Relaxed structures: CaSc4Se5

One point defect at a time was put into CaSc4Se5: Ca-on-Sc antisite (site 1 of 2); Se vacancy (next to 6 Sc). The perfect cell has 30 atoms. Its lattice was held, and the atoms relaxed.

CaSc4Se5 (C2/m), relaxed in PBEsol:
{"group": "C2/m", "cell": {"a": 12.863, "b": 3.866, "c": 9.488, "beta": 119.42}, "sites": [["Ca", "2a", 0, 0, 0], ["Sc", "4i", 0.0938, 0.5, 0.4034], ["Sc", "4i", 0.1957, 0, 0.7826], ["Se", "2c", 0, 0, 0.5], ["Se", "4i", 0.1103, 0.5, 0.8983], ["Se", "4i", 0.2011, 0, 0.3108]]}

A neutral Ca-on-Sc antisite (site 1 of 2) in CaSc4Se5 (C2/m), 30-atom cell, relaxed in PBEsol:
30
Lattice="6.4314 -5.7993 0 6.4314 5.7993 0 -4.661 0 8.264" pbc="T T T"
Ca 6.45 -1.933 0.019
Ca 12.829 -0.021 0.013
Ca 6.397 1.955 0.013
Se 4.538 -3.864 0.831
Se 4.538 -0.003 0.831
Se 4.556 3.866 0.965
Sc 2.873 -1.933 1.709
Sc 9.318 0.019 1.802
Sc 2.886 1.915 1.802
Se 7.571 -1.933 2.581
Se 1.145 -0.023 2.555
Se 7.577 1.956 2.555
Sc 5.778 -3.913 3.292
Sc 5.778 0.047 3.292
Sc 5.788 3.866 3.388
Se 4.1 -5.788 4.135
Se 4.121 -1.933 4.061
Se 4.1 1.921 4.135
Sc 2.43 -3.84 4.909
Sc 2.43 -0.026 4.909
Sc 2.474 3.866 4.921
Se 0.654 -1.933 5.73
Se 7.1 0.052 5.662
Se 0.668 1.882 5.662
Sc -1.13 -0.036 6.472
Sc 5.301 1.969 6.472
Ca 5.333 -1.933 6.569
Se 3.61 -3.939 7.438
Se 3.61 0.073 7.438
Se 3.63 3.866 7.406

A neutral Se vacancy (next to 6 Sc) in CaSc4Se5 (C2/m), 30-atom cell, relaxed in PBEsol:
{"group": "C2/m", "cell": {"a": 12.863, "b": 11.599, "c": 9.488, "beta": 119.42}, "sites": [["Ca", "2a", 0, 0, 0], ["Ca", "4g", 0, 0.3321, 0], ["Sc", "4i", 0.0935, 0.5, 0.4019], ["Sc", "4i", 0.1973, 0, 0.7828], ["Sc", "8j", 0.0989, 0.1694, 0.4004], ["Sc", "8j", 0.2001, 0.3356, 0.786], ["Se", "4h", 0, 0.3312, 0.5], ["Se", "4i", 0.1109, 0.5, 0.9002], ["Se", "4i", 0.1997, 0, 0.3111], ["Se", "8j", 0.1089, 0.1661, 0.8943], ["Se", "8j", 0.202, 0.3347, 0.3103]]}
